Relaxed structures: Pt2Te3

In Pt2Te3, one Pt atom in 12 was replaced by Sb, Au or Pb. All runs used one cell of 30 atoms, in which the atoms and the lattice relaxed.

Pt2Te3 (R-3c), relaxed in r2SCAN (our DFT code):
{"group": "R-3c", "cell": {"a": 6.916, "c": 18.16}, "sites": [["Pt", "12c", 0, 0, 0.1499], ["Te", "18e", 0, 0.2993, 0.75]]}

Pt2Te3 (R-3c), relaxed in PBEsol (our DFT code):
{"group": "R-3c", "cell": {"a": 6.884, "c": 17.867}, "sites": [["Pt", "12c", 0, 0, 0.1483], ["Te", "18e", 0, 0.2976, 0.75]]}

Pt2Te3 (R-3c), relaxed in SOGGA11 (VASP):
{"group": "R-3c", "cell": {"a": 6.868, "c": 17.706}, "sites": [["Pt", "12c", 0, 0, 0.1478], ["Te", "18e", 0, 0.2983, 0.75]]}

Pt2Te3 (R-3c), relaxed in HSE06 (our DFT code):
{"group": "R-3c", "cell": {"a": 6.896, "c": 17.963}, "sites": [["Pt", "12c", 0, 0, 0.1496], ["Te", "18e", 0, 0.2976, 0.75]]}

Sb substituting for Pt in Pt2Te3 (R-3c), 1 in 12, relaxed in r2SCAN (our DFT code):
30
Lattice="-6.9695 0 0 3.4848 -6.0358 0 0 0 18.434" pbc="T T T"
Pt -3.485 -2.012 0.377
Te -1.045 -5.828 1.555
Te 2.085 -4.026 1.555
Te -1.04 -2.217 1.555
Pt 0 0 2.748
Pt 0 -4.024 3.356
Te -2.444 -4.223 4.547
Te -5.92 -1.808 4.547
Te -2.091 -0.005 4.547
Pt -3.485 -2.012 5.751
Pt 0 0 6.344
Te -4.527 -3.838 7.55
Te -1.382 -2.002 7.55
Te -4.545 -0.196 7.55
Pt 0 -4.024 8.783
Pt -3.485 -2.012 9.334
Te 0.809 -5.833 10.636
Te -1.971 -3.82 10.636
Te 1.162 -2.419 10.636
Sb 0 0 11.976
Pt 0 -4.024 12.627
Te -1.298 -5.974 14.054
Te 2.338 -4.172 14.054
Te -1.04 -1.925 14.054
Pt -3.485 -2.012 15.214
Pt 0 0 15.754
Te -2.459 -3.839 17.011
Te -5.58 -1.987 17.011
Te -2.416 -0.21 17.011
Pt 0 -4.024 18.188

Sb substituting for Pt in Pt2Te3 (R-3c), 1 in 12, relaxed in PBEsol (our DFT code):
30
Lattice="-6.9389 0 0 3.4694 -6.0092 0 0 0 18.113" pbc="T T T"
Pt -3.469 -2.003 0.392
Te -1.035 -5.797 1.527
Te 2.069 -4.007 1.527
Te -1.034 -2.214 1.527
Pt 0 0 2.67
Pt 0 -4.006 3.323
Te -2.437 -4.213 4.465
Te -5.9 -1.793 4.465
Te -2.072 -0.004 4.465
Pt -3.469 -2.003 5.618
Pt 0 0 6.263
Te -4.504 -3.81 7.413
Te -1.387 -1.996 7.413
Te -4.517 -0.204 7.413
Pt 0 -4.006 8.598
Pt -3.469 -2.003 9.197
Te 0.777 -5.796 10.468
Te -1.938 -3.784 10.468
Te 1.162 -2.438 10.468
Sb 0 0 11.71
Pt 0 -4.006 12.466
Te -1.31 -5.956 13.809
Te 2.344 -4.166 13.809
Te -1.034 -1.897 13.809
Pt -3.469 -2.003 14.922
Pt 0 0 15.502
Te -2.448 -3.816 16.713
Te -5.551 -1.981 16.713
Te -2.41 -0.212 16.713
Pt 0 -4.006 17.846

Sb substituting for Pt in Pt2Te3 (R-3c), 1 in 12, relaxed in HSE06 (our DFT code):
30
Lattice="-6.9472 0 0 3.4736 -6.0165 0 0 0 18.2572" pbc="T T T"
Pt -3.474 -2.005 0.387
Te -1.039 -5.798 1.539
Te 2.067 -4.017 1.539
Te -1.028 -2.218 1.539
Pt 0 0 2.715
Pt 0 -4.011 3.327
Te -2.442 -4.216 4.499
Te -5.904 -1.793 4.499
Te -2.075 -0.007 4.499
Pt -3.474 -2.005 5.692
Pt 0 0 6.279
Te -4.506 -3.817 7.47
Te -1.389 -1.993 7.47
Te -4.527 -0.206 7.47
Pt 0 -4.011 8.678
Pt -3.474 -2.005 9.243
Te 0.807 -5.799 10.519
Te -1.952 -3.816 10.519
Te 1.145 -2.419 10.519
Sb 0 0 11.895
Pt 0 -4.011 12.485
Te -1.299 -5.939 13.941
Te 2.319 -4.172 13.941
Te -1.02 -1.922 13.941
Pt -3.474 -2.005 15.067
Pt 0 0 15.619
Te -2.459 -3.814 16.854
Te -5.548 -1.98 16.854
Te -2.415 -0.222 16.854
Pt 0 -4.011 18.006

Au substituting for Pt in Pt2Te3 (R-3c), 1 in 12, relaxed in r2SCAN (our DFT code):
30
Lattice="-6.9373 0 0 3.4687 -6.0079 0 0 0 18.1998" pbc="T T T"
Pt -3.469 -2.003 0.333
Te -1.033 -5.798 1.529
Te 2.069 -4.004 1.529
Te -1.036 -2.214 1.529
Pt 0 0 2.726
Pt 0 -4.005 3.345
Te -2.438 -4.203 4.533
Te -5.89 -1.795 4.533
Te -2.078 -0.01 4.533
Pt -3.469 -2.003 5.749
Pt 0 0 6.339
Te -4.499 -3.818 7.558
Te -1.381 -1.987 7.558
Te -4.526 -0.202 7.558
Pt 0 -4.005 8.767
Pt -3.469 -2.003 9.367
Te 0.919 -5.787 10.593
Te -2.003 -3.911 10.593
Te 1.083 -2.318 10.593
Au 0 0 11.63
Pt 0 -4.005 12.523
Te -4.481 -4.151 13.688
Te -1.102 -1.805 13.688
Te -4.823 -0.052 13.688
Pt -3.469 -2.003 14.982
Pt 0 0 15.442
Te -2.451 -3.838 16.73
Te -5.567 -1.966 16.73
Te -2.388 -0.204 16.73
Pt 0 -4.005 17.902

Au substituting for Pt in Pt2Te3 (R-3c), 1 in 12, relaxed in PBEsol (our DFT code):
30
Lattice="-6.905 0 0 3.4525 -5.9799 0 0 0 17.8921" pbc="T T T"
Pt -3.453 -1.993 0.352
Te -1.024 -5.763 1.502
Te 2.05 -3.985 1.502
Te -1.026 -2.212 1.502
Pt 0 0 2.651
Pt 0 -3.987 3.317
Te -2.431 -4.193 4.456
Te -5.868 -1.778 4.456
Te -2.058 -0.009 4.456
Pt -3.453 -1.993 5.624
Pt 0 0 6.26
Te -4.476 -3.788 7.43
Te -1.386 -1.983 7.43
Te -4.495 -0.209 7.43
Pt 0 -3.987 8.592
Pt -3.453 -1.993 9.234
Te 0.915 -5.753 10.423
Te -1.988 -3.896 10.423
Te 1.073 -2.311 10.423
Au 0 0 11.42
Pt 0 -3.987 12.339
Te -4.454 -4.147 13.448
Te -1.087 -1.784 13.448
Te -4.817 -0.049 13.448
Pt -3.453 -1.993 14.698
Pt 0 0 15.209
Te -2.443 -3.81 16.446
Te -5.53 -1.959 16.446
Te -2.384 -0.211 16.446
Pt 0 -3.987 17.571

Au substituting for Pt in Pt2Te3 (R-3c), 1 in 12, relaxed in SOGGA11 (VASP):
30
Lattice="-6.8956 0 0 3.4478 -5.9717 0 0 0 17.6617" pbc="T T T"
Pt -3.448 -1.991 0.361
Te -1.019 -5.757 1.483
Te 2.048 -3.976 1.483
Te -1.028 -2.21 1.483
Pt 0 0 2.593
Pt 0 -3.981 3.299
Te -2.434 -4.179 4.394
Te -5.85 -1.774 4.394
Te -2.059 -0.018 4.394
Pt -3.448 -1.991 5.551
Pt 0 0 6.184
Te -4.478 -3.793 7.341
Te -1.372 -1.982 7.341
Te -4.493 -0.197 7.341
Pt 0 -3.981 8.495
Pt -3.448 -1.991 9.123
Te 0.878 -5.76 10.33
Te -1.979 -3.852 10.33
Te 1.101 -2.331 10.33
Au 0 0 11.135
Pt 0 -3.981 12.246
Te -4.416 -4.128 13.247
Te -1.113 -1.761 13.247
Te -4.814 -0.083 13.247
Pt -3.448 -1.991 14.519
Pt 0 0 14.989
Te -2.444 -3.825 16.24
Te -5.538 -1.942 16.24
Te -2.361 -0.204 16.24
Pt 0 -3.981 17.328

Pb substituting for Pt in Pt2Te3 (R-3c), 1 in 12, relaxed in r2SCAN (our DFT code):
30
Lattice="-6.9826 0 0 3.4913 -6.0471 0 0 0 18.4448" pbc="T T T"
Pt -3.491 -2.016 0.394
Te -1.042 -5.835 1.562
Te 2.083 -4.032 1.562
Te -1.041 -2.227 1.562
Pt 0 0 2.742
Pt 0 -4.031 3.365
Te -2.454 -4.228 4.537
Te -5.925 -1.808 4.537
Te -2.094 -0.012 4.537
Pt -3.491 -2.016 5.739
Pt 0 0 6.331
Te -4.544 -3.858 7.533
Te -1.37 -2.006 7.533
Te -4.56 -0.183 7.533
Pt 0 -4.031 8.797
Pt -3.491 -2.016 9.293
Te 0.685 -5.859 10.657
Te -1.925 -3.711 10.657
Te 1.24 -2.525 10.657
Pb 0 0 11.805
Pt 0 -4.031 12.754
Te -1.297 -6.042 14.07
Te 2.389 -4.149 14.07
Te -1.093 -1.903 14.07
Pt -3.491 -2.016 15.299
Pt 0 0 15.738
Te -2.476 -3.872 17.047
Te -5.606 -1.967 17.047
Te -2.392 -0.208 17.047
Pt 0 -4.031 18.196

Pb substituting for Pt in Pt2Te3 (R-3c), 1 in 12, relaxed in PBEsol (our DFT code):
30
Lattice="-6.9517 0 0 3.4759 -6.0204 0 0 0 18.0913" pbc="T T T"
Pt -3.476 -2.007 0.407
Te -1.033 -5.803 1.528
Te 2.066 -4.013 1.528
Te -1.033 -2.224 1.528
Pt 0 0 2.661
Pt 0 -4.014 3.329
Te -2.447 -4.217 4.45
Te -5.904 -1.792 4.45
Te -2.076 -0.011 4.45
Pt -3.476 -2.007 5.6
Pt 0 0 6.243
Te -4.53 -3.828 7.386
Te -1.372 -2.009 7.386
Te -4.526 -0.184 7.386
Pt 0 -4.014 8.617
Pt -3.476 -2.007 9.135
Te 0.641 -5.83 10.495
Te -1.893 -3.661 10.495
Te 1.252 -2.551 10.495
Pb 0 0 11.489
Pt 0 -4.014 12.58
Te -4.546 -4.151 13.78
Te -1.084 -1.861 13.78
Te -4.798 -0.008 13.78
Pt -3.476 -2.007 14.968
Pt 0 0 15.461
Te -2.465 -3.846 16.715
Te -5.574 -1.963 16.715
Te -2.389 -0.212 16.715
Pt 0 -4.014 17.816

Pb substituting for Pt in Pt2Te3 (R-3c), 1 in 12, relaxed in SOGGA11 (VASP):
30
Lattice="-6.9162 0 0 3.4581 -5.9896 0 0 0 18.111" pbc="T T T"
Pt -3.458 -1.997 0.434
Te -1.029 -5.772 1.528
Te 2.055 -3.994 1.528
Te -1.026 -2.213 1.528
Pt 0 0 2.637
Pt 0 -3.993 3.334
Te -2.437 -4.192 4.43
Te -5.87 -1.783 4.43
Te -2.067 -0.015 4.43
Pt -3.458 -1.997 5.567
Pt 0 0 6.218
Te -4.526 -3.802 7.348
Te -1.36 -2.019 7.348
Te -4.488 -0.168 7.348
Pt 0 -3.993 8.61
Pt -3.458 -1.997 9.101
Te 0.631 -5.81 10.5
Te -1.889 -3.631 10.5
Te 1.258 -2.538 10.5
Pb 0 0 11.578
Pt 0 -3.993 12.577
Te -1.302 -5.962 13.853
Te 2.356 -4.136 13.853
Te -1.054 -1.881 13.853
Pt -3.458 -1.997 15.015
Pt 0 0 15.509
Te -2.458 -3.834 16.76
Te -5.549 -1.944 16.76
Te -2.367 -0.212 16.76
Pt 0 -3.993 17.829

Pb substituting for Pt in Pt2Te3 (R-3c), 1 in 12, relaxed in HSE06 (our DFT code):
30
Lattice="-6.9629 0 0 3.4814 -6.03 0 0 0 18.2523" pbc="T T T"
Pt -3.481 -2.01 0.396
Te -1.032 -5.807 1.546
Te 2.063 -4.02 1.546
Te -1.031 -2.233 1.546
Pt 0 0 2.703
Pt 0 -4.02 3.339
Te -2.457 -4.221 4.484
Te -5.909 -1.791 4.484
Te -2.078 -0.017 4.484
Pt -3.481 -2.01 5.678
Pt 0 0 6.258
Te -4.525 -3.842 7.448
Te -1.373 -1.998 7.448
Te -4.546 -0.19 7.448
Pt 0 -4.02 8.687
Pt -3.481 -2.01 9.194
Te 0.652 -5.829 10.547
Te -1.893 -3.68 10.547
Te 1.241 -2.551 10.547
Pb 0 0 11.645
Pt 0 -4.02 12.641
Te -4.566 -4.147 13.933
Te -1.089 -1.88 13.933
Te -4.79 -0.003 13.933
Pt -3.481 -2.01 15.149
Pt 0 0 15.586
Te -2.477 -3.856 16.877
Te -5.583 -1.957 16.877
Te -2.385 -0.217 16.877
Pt 0 -4.02 18
